Relaxed structures: VTi3Si4

Biaxial strain was applied to VTi3Si4 in the (001) plane. Positive strain is tensile. Indices refer to the conventional cell of the ordered crystal (Pmmm). The atoms and the rest of the lattice relaxed, so that the only stress is the imposed one.

VTi3Si4 (Pmmm), -0.5% biaxial strain in the (001) plane, relaxed in PBEsol:
{"group": "Pmmm", "cell": {"a": 3.482, "b": 4.163, "c": 7.554}, "sites": [["Si", "2r", 0, 0.5, 0.254], ["Si", "2s", 0.5, 0, 0.2554], ["Ti", "1a", 0, 0, 0], ["Ti", "1f", 0.5, 0.5, 0], ["Ti", "1h", 0.5, 0.5, 0.5], ["V", "1c", 0, 0, 0.5]]}

VTi3Si4 (Pmmm), +0.5% biaxial strain in the (001) plane, relaxed in PBEsol:
{"group": "Pmmm", "cell": {"a": 3.517, "b": 4.205, "c": 7.485}, "sites": [["Si", "2r", 0, 0.5, 0.254], ["Si", "2s", 0.5, 0, 0.2555], ["Ti", "1a", 0, 0, 0], ["Ti", "1f", 0.5, 0.5, 0], ["Ti", "1h", 0.5, 0.5, 0.5], ["V", "1c", 0, 0, 0.5]]}

VTi3Si4 (Pmmm), +1% biaxial strain in the (001) plane, relaxed in PBEsol:
{"group": "Pmmm", "cell": {"a": 3.535, "b": 4.226, "c": 7.448}, "sites": [["Si", "2r", 0, 0.5, 0.2541], ["Si", "2s", 0.5, 0, 0.2556], ["Ti", "1a", 0, 0, 0], ["Ti", "1f", 0.5, 0.5, 0], ["Ti", "1h", 0.5, 0.5, 0.5], ["V", "1c", 0, 0, 0.5]]}

VTi3Si4 (Pmmm), +1% biaxial strain in the (001) plane, other dimensions held, relaxed in PBEsol:
{"group": "Pmmm", "cell": {"a": 3.535, "b": 4.226, "c": 7.519}, "sites": [["Si", "2r", 0, 0.5, 0.2541], ["Si", "2s", 0.5, 0, 0.2556], ["Ti", "1a", 0, 0, 0], ["Ti", "1f", 0.5, 0.5, 0], ["Ti", "1h", 0.5, 0.5, 0.5], ["V", "1c", 0, 0, 0.5]]}
